Relaxed structures: PtSe2

In a sheet of PtSe2, one Se atom in 24 was replaced by As, Te or I. All runs used one cell of 36 atoms, in which the atoms and the in-plane lattice relaxed.

As substituting for Se in a sheet of PtSe2, 1 in 24, relaxed in PBEsol (GPAW):
36
Lattice="0 12.8549 0 -11.1327 -6.4275 0 0 0 15.5615" pbc="T T F"
Se -9.257 -1.057 6.485
Se -5.561 -1.068 6.483
Se -7.422 2.142 6.477
Se -3.733 2.153 6.485
Se -9.275 5.331 6.485
Se -5.572 5.359 6.483
Se -1.876 5.37 6.485
Se -7.399 8.581 6.485
Se -3.711 8.57 6.477
Se 0 8.564 6.483
Se -1.857 11.759 6.485
As 0 2.142 6.641
Pt -9.25 -3.198 7.764
Pt -5.554 -3.207 7.78
Pt -7.409 0.007 7.78
Pt -3.71 0 7.768
Pt -9.277 3.199 7.78
Pt -5.579 3.221 7.78
Pt -1.883 3.229 7.764
Pt -7.422 6.428 7.768
Pt -3.723 6.435 7.78
Pt 0 6.427 7.768
Pt -1.855 9.627 7.78
Pt 0 12.823 7.764
Se -9.288 -5.35 9.036
Se -1.845 1.077 9.036
Se 0 4.273 9.036
Se -7.353 -2.103 9.116
Se -9.276 1.058 9.07
Se -5.556 1.079 9.07
Se -7.434 4.29 9.07
Se -3.78 4.325 9.116
Se -5.577 7.507 9.07
Se -1.857 7.486 9.07
Se 0 10.633 9.116
Se -3.699 10.717 9.07

Te substituting for Se in a sheet of PtSe2, 1 in 24, relaxed in PBEsol (GPAW):
36
Lattice="0 12.849 0 -11.1276 -6.4245 0 0 0 15.5615" pbc="T T F"
Te 0 2.142 6.282
Se -5.565 -1.071 6.504
Se -9.253 -1.041 6.486
Se -7.418 2.141 6.504
Se -3.745 2.144 6.486
Se -9.257 5.322 6.486
Se -5.563 5.353 6.504
Se -1.874 5.384 6.486
Se -7.383 8.568 6.486
Se -3.709 8.566 6.504
Se 0 8.567 6.504
Se -1.871 11.746 6.486
Pt -9.242 -3.194 7.751
Pt -7.411 0.006 7.801
Pt -3.709 0 7.783
Pt -9.272 3.203 7.801
Pt -5.572 3.216 7.801
Pt -1.886 3.23 7.751
Pt -7.419 6.425 7.783
Pt -3.716 6.43 7.801
Pt 0 6.424 7.783
Pt -5.555 9.64 7.801
Pt -1.856 9.628 7.801
Pt 0 12.813 7.751
Se -9.291 -5.344 9.035
Se -1.837 1.081 9.035
Se 0 4.262 9.035
Se -7.402 -2.132 9.107
Se -3.702 -2.134 9.093
Se -9.276 1.061 9.093
Se -5.554 1.073 9.093
Se -7.425 4.291 9.093
Se -3.726 4.293 9.107
Se -5.574 7.497 9.093
Se -1.851 7.485 9.093
Se 0 10.688 9.107

I substituting for Se in a sheet of PtSe2, 1 in 24, relaxed in PBEsol (GPAW):
36
Lattice="0 12.8382 0 -11.1182 -6.4191 0 0 0 15.5615" pbc="T T F"
I 0 2.14 6.01
Se -5.567 -1.075 6.517
Se -9.246 -1.029 6.484
Se -7.412 2.14 6.539
Se -3.752 2.136 6.484
Se -9.239 5.312 6.484
Se -5.551 5.344 6.517
Se -1.872 5.39 6.484
Se -7.367 8.555 6.484
Se -3.706 8.559 6.539
Se 0 8.568 6.517
Se -1.879 11.731 6.484
Pt -9.234 -3.192 7.731
Pt -1.884 3.228 7.731
Pt 0 12.802 7.731
Pt -5.557 -3.206 7.825
Pt -7.408 0 7.825
Pt -3.709 -0.001 7.788
Pt -9.267 3.206 7.825
Pt -5.561 3.213 7.825
Pt -7.41 6.418 7.788
Pt -3.71 6.419 7.825
Pt 0 6.422 7.788
Pt -1.851 9.625 7.825
Se -9.288 -5.336 9.027
Se -1.831 1.083 9.027
Se 0 4.254 9.027
Se -7.435 -2.153 9.096
Se -3.706 -2.124 9.115
Se -9.279 1.062 9.115
Se -5.545 1.062 9.115
Se -7.412 4.296 9.115
Se -3.683 4.266 9.096
Se -5.573 7.481 9.115
Se -1.839 7.481 9.115
Se 0 10.725 9.096
